Orthorhombic SnPtO4 from first principles

The starting structure is a calculated one from the Open Quantum Materials Database.

Method
Structure relaxed by r2SCAN in the program VASP. Also run on that structure: the hybrid HSE06 (VASP). Relaxed separately: PBEsol (Quantum ESPRESSO) and the machine-learned potential MACE-MPA-0.

Computing times, on virtual CPUs of a shared AMD EPYC server
Method | k-points | One run
r2SCAN (VASP) | 8×8×12 | not given
r2SCAN (GPAW) | 8×8×12 | 5 min on 8 CPUs
PBEsol (Quantum ESPRESSO) | 8×8×12 | not given
r2SCAN+rVV10 (VASP) | 8×8×12 | not given
mBEEF (VASP) | 8×8×12 | not given
B1WC (VASP) | 5×5×7 | not given
HSE06 (VASP) | 8×8×12 | not given
MACE-MPA-0 | n/a | under 1 s on 1 CPU
One run is the wall time to compute the 6-atom cell from scratch, at fixed geometry with those k-points, plus any analysis of its bands, orbitals and charges, which differs between methods. HSE06 (VASP) takes its exact exchange from every second k-point along each axis.

Spin-orbit coupling is left out of the properties listed below, though the crystal holds Pt.

Structure
The crystal is orthorhombic (Cmmm). Its primitive cell in fractional coordinates:
a, b, c = 4.653, 4.653, 3.207 Å; α, β, γ = 90°, 90°, 90.5°
O 0.3049 0.3049 0
O 0.6951 0.6951 0
O 0.8136 0.1864 0.5
O 0.1864 0.8136 0.5
Sn 0.5 0.5 0.5
Pt 0 0 0

Sn has 6 O at 2.05 to 2.07 Å; Pt has 6 O at 2.00 to 2.02 Å.

Stability
At 0 K, PBEsol finds it unstable, with imaginary vibration at the zone centre (down to 90i cm⁻¹).

Properties
Property | r2SCAN | HSE06 | PBEsol | MACE-MPA-0
Band gap (eV) | 0.09 | 1.41 | 0.00 | n/a
Formation energy (eV/atom) | −1.242 | n/a | −1.132 | −1.186
Volume per atom (Å³) | 11.57 | n/a | 11.51 | 12.05
Bulk modulus (GPa) | n/a | n/a | n/a | 174
Highest TO phonon at Γ (cm⁻¹) | n/a | n/a | 769 | 695

The r2SCAN gap is so narrow that the bands may be crossed or inverted.